Relaxed structures: Fe5Ga

In Fe5Ga, every Fe atom was replaced by Mn, Co or Ru. Each began in the structure of Fe5Ga, and the atoms and the lattice relaxed within its symmetry.

Fe5Ga (Cmmm), spin-polarized, relaxed in PBEsol (our DFT code):
{"group": "Cmmm", "cell": {"a": 3.911, "b": 11.704, "c": 2.964}, "sites": [["Fe", "2a", 0, 0, 0], ["Fe", "4i", 0, 0.3293, 0], ["Fe", "4j", 0, 0.1648, 0.5], ["Ga", "2c", 0, 0.5, 0.5]]}

Fe5Ga (Cmmm), spin-polarized, relaxed in N12 (VASP):
{"group": "Cmmm", "cell": {"a": 3.958, "b": 11.819, "c": 2.901}, "sites": [["Fe", "2a", 0, 0, 0], ["Fe", "4i", 0, 0.329, 0], ["Fe", "4j", 0, 0.1647, 0.5], ["Ga", "2c", 0, 0.5, 0.5]]}

Mn5Ga (Cmmm), spin-polarized, relaxed in N12 (VASP):
{"group": "Cmmm", "cell": {"a": 3.86, "b": 8.928, "c": 3.869}, "sites": [["Ga", "2c", 0, 0.5, 0.5], ["Mn", "2a", 0, 0, 0], ["Mn", "4i", 0, 0.3226, 0], ["Mn", "4j", 0, 0.1791, 0.5]]}

Co5Ga (Cmmm), spin-polarized, relaxed in N12 (VASP):
{"group": "Cmmm", "cell": {"a": 3.514, "b": 10.532, "c": 3.506}, "sites": [["Co", "2a", 0, 0, 0], ["Co", "4i", 0, 0.3285, 0], ["Co", "4j", 0, 0.173, 0.5], ["Ga", "2c", 0, 0.5, 0.5]]}

Ru5Ga (Cmmm), relaxed in N12 (VASP):
{"group": "Cmmm", "cell": {"a": 3.751, "b": 11.568, "c": 3.776}, "sites": [["Ga", "2c", 0, 0.5, 0.5], ["Ru", "2a", 0, 0, 0], ["Ru", "4i", 0, 0.3303, 0], ["Ru", "4j", 0, 0.1751, 0.5]]}

Ru5Ga (Cmmm), relaxed in r2SCAN (our DFT code):
{"group": "Cmmm", "cell": {"a": 3.758, "b": 11.603, "c": 3.784}, "sites": [["Ga", "2c", 0, 0.5, 0.5], ["Ru", "2a", 0, 0, 0], ["Ru", "4i", 0, 0.3302, 0], ["Ru", "4j", 0, 0.1755, 0.5]]}

Ru5Ga (Cmmm), relaxed in HSE06 (our DFT code):
{"group": "Cmmm", "cell": {"a": 3.726, "b": 11.595, "c": 3.766}, "sites": [["Ga", "2c", 0, 0.5, 0.5], ["Ru", "2a", 0, 0, 0], ["Ru", "4i", 0, 0.329, 0], ["Ru", "4j", 0, 0.1771, 0.5]]}

Ru5Ga (Cmmm), held on the lattice of Fe5Ga, relaxed in PBEsol (our DFT code):
{"group": "Cmmm", "cell": {"a": 3.91, "b": 11.702, "c": 2.963}, "sites": [["Ga", "2c", 0, 0.5, 0.5], ["Ru", "2a", 0, 0, 0], ["Ru", "4i", 0, 0.3479, 0], ["Ru", "4j", 0, 0.1807, 0.5]]}

Ru5Ga (Cmmm), held on the lattice of Fe5Ga, relaxed in N12 (VASP):
{"group": "Cmmm", "cell": {"a": 3.959, "b": 11.818, "c": 2.9}, "sites": [["Ga", "2c", 0, 0.5, 0.5], ["Ru", "2a", 0, 0, 0], ["Ru", "4i", 0, 0.3492, 0], ["Ru", "4j", 0, 0.181, 0.5]]}

Ru5Ga (Cmmm), held on the lattice of Fe5Ga, relaxed in r2SCAN (our DFT code):
{"group": "Cmmm", "cell": {"a": 3.981, "b": 11.902, "c": 3.066}, "sites": [["Ga", "2c", 0, 0.5, 0.5], ["Ru", "2a", 0, 0, 0], ["Ru", "4i", 0, 0.347, 0], ["Ru", "4j", 0, 0.181, 0.5]]}

Ru5Ga (Cmmm), held on the lattice of Fe5Ga, relaxed in HSE06 (our DFT code):
{"group": "Cmmm", "cell": {"a": 4.089, "b": 12.316, "c": 3.035}, "sites": [["Ga", "2c", 0, 0.5, 0.5], ["Ru", "2a", 0, 0, 0], ["Ru", "4i", 0, 0.3485, 0], ["Ru", "4j", 0, 0.1833, 0.5]]}
